Relaxed structures: MnFeNi

Films of MnFeNi with (110) faces were cut to different thicknesses. Each has the bulk's composition, and bare surfaces. The in-plane lattice was held at the bulk's, and all atoms relaxed.

MnFeNi (I4mm), spin-polarized, not the ground state, relaxed in PBE:
{"group": "I4mm", "cell": {"a": 2.444, "c": 11.136}, "sites": [["Fe", "2a", 0, 0, 0.0019], ["Mn", "2a", 0, 0, 0.3295], ["Ni", "2a", 0, 0, 0.6686]]}

The (110) surface of MnFeNi (I4mm), 3.5 Å film, spin-polarized, not the ground state, relaxed in PBE:
6
Lattice="3.4566 0 0 -1.7283 5.5652 0 0 0 14.7326" pbc="T T F"
Mn 1.728 3.624 6.328
Fe 1.728 0.068 6.542
Ni 0 1.874 6.525
Fe 0 0.068 8.19
Ni 1.728 1.874 8.208
Mn 0 3.624 8.405

The (110) surface of MnFeNi (I4mm), 5.2 Å film, spin-polarized, not the ground state, relaxed in PBE:
9
Lattice="3.4566 0 0 -1.7283 5.5652 0 0 0 16.4653" pbc="T T F"
Mn 1.728 3.613 6.178
Fe 1.728 0.11 6.491
Ni 0 1.827 6.466
Fe 0 0.021 8.233
Ni 1.728 1.897 8.233
Mn 0 3.678 8.233
Fe 1.728 0.11 9.974
Ni 0 1.827 9.999
Mn 1.728 3.613 10.287

The (110) surface of MnFeNi (I4mm), 6.9 Å film, spin-polarized, not the ground state, relaxed in PBE:
12
Lattice="3.4566 0 0 -1.7283 5.5652 0 0 0 18.1979" pbc="T T F"
Mn 1.728 3.616 6.347
Fe 1.728 0.09 6.527
Ni 0 1.85 6.553
Fe 0 0.006 8.21
Ni 1.728 1.875 8.236
Mn 0 3.693 8.336
Mn 1.728 3.693 9.862
Fe 1.728 0.006 9.987
Ni 0 1.875 9.961
Ni 1.728 1.85 11.645
Fe 0 0.09 11.671
Mn 0 3.616 11.851
